Computed properties of Nb5Cd2 (I4/mmm)

Nb5Cd2 was modelled from Nb5Au2 (I4/mmm) by replacing Au by Cd.

The geometry is from r2SCAN (VASP, 500 eV cutoff) under symmetry constraints. Single-point runs followed with r2SCAN-L (VASP). Values from PBEsol (Quantum ESPRESSO) and the machine-learned potential PET-OMat-S follow a separate relaxation.

Computing times, on virtual CPUs of a shared Intel Xeon server
Method | k-points | One run
r2SCAN (VASP) | 12×12×12 | not given
PBEsol (Quantum ESPRESSO) | 12×12×12 | 3.8 min on 16 CPUs
r2SCAN-L (VASP) | 12×12×12 | not given
PET-OMat-S | n/a | under 1 s on 1 CPU
One run is the wall time to compute the 7-atom cell from scratch, at fixed geometry with those k-points, plus any analysis of its bands, orbitals and charges, which differs between methods.

r2SCAN-L is an orbital-free form of r2SCAN, which takes the density's Laplacian in place of the kinetic energy density. The density of states is a broadened average over interpolated bands, and can be 20% or more from the value at the Fermi level itself.

Tetragonal, I4/mmm (No. 139), with a = 3.387 Å, c = 23.118 Å
Nb 2a (0, 0, 0), 4e (0, 0, 0.1311), 4e (0, 0, 0.4291)
Cd 4e (0, 0, 0.2884)

At 0 K, PET-OMat-S finds no imaginary vibration in a supercell of 28 atoms. In r2SCAN it is unstable against its elements.

Method | Formation energy (eV/atom) | Volume per atom (Å³) | Bulk modulus (GPa) | Density of states at E_F (states/eV per atom)
r2SCAN | 0.091 | 18.94 | n/a | 0.80
PBEsol | 0.091 | 18.32 | n/a | 0.83
PET-OMat-S | 0.104 | 19.44 | 105 | n/a
r2SCAN-L | n/a | n/a | n/a | 0.87

It has no band gap in r2SCAN, and the states at the Fermi level are mainly Nb d.